Cd6Te5S (P31m)

Cd6Te5S was built from CdS (P63mc) by replacing 83.3% of the S by Te in an ordered pattern.

How was it computed?
PBEsol: plane-wave DFT (VASP), gave the structure
PBE0@PBE: hybrid DFT (GPAW), at the PBEsol geometry

Computing times, on virtual CPUs of a shared Intel Xeon server
Method | k-points | One run
PBEsol (VASP) | 4×4×4 | not given
PBE0@PBE (GPAW) | 2×2×2 | 56 s on 4 CPUs
One run is the wall time to compute the 12-atom cell from scratch, at fixed geometry with those k-points, plus any analysis of its bands, orbitals and charges, which differs between methods.

Spin-orbit coupling is left out of the properties listed below, though the crystal holds Te. The formation energy's elemental references include the S8 molecule.

Where are the atoms?
The crystal is trigonal (P31m). Its primitive cell in extended XYZ format, in Å:
12
Lattice="0 0 -7.3839 6.7587 -3.9022 0 -6.7587 -3.9022 0" pbc="T T T"
Te 2.192 -6.468 -6.454
Te 0 -2.672 -6.454
Te -2.192 -6.468 -6.454
Te 2.253 -1.301 -2.783
Te -2.253 -1.301 -2.783
S 0 -5.203 -2.8
Cd 2.091 -6.41 -3.638
Cd 0 -2.788 -3.638
Cd -2.091 -6.41 -3.638
Cd 2.253 -1.301 -7.358
Cd 0 -5.203 -0.264
Cd -2.253 -1.301 -7.358

What does the calculation predict?
Property | PBEsol | PBE0@PBE
Band gap (eV) | 0.59 | 2.13
Formation energy (eV/atom) | −0.406 | n/a
Volume per atom (Å³) | 32.46 | n/a
Bulk modulus (GPa) | 44 | n/a
Harmonic-mean electron mass (m_e) | 0.064 | n/a
Harmonic-mean hole mass (m_e) | 0.18 | n/a

In PBEsol the gap is direct in this ordered cell; the valence edge is mainly Te p.

What is known of its stability?
At 0 K, PBEsol finds no imaginary vibration at the zone centre. Its PBEsol energy of mixing from CdS and CdTe in the P63mc structure is +11 meV/atom.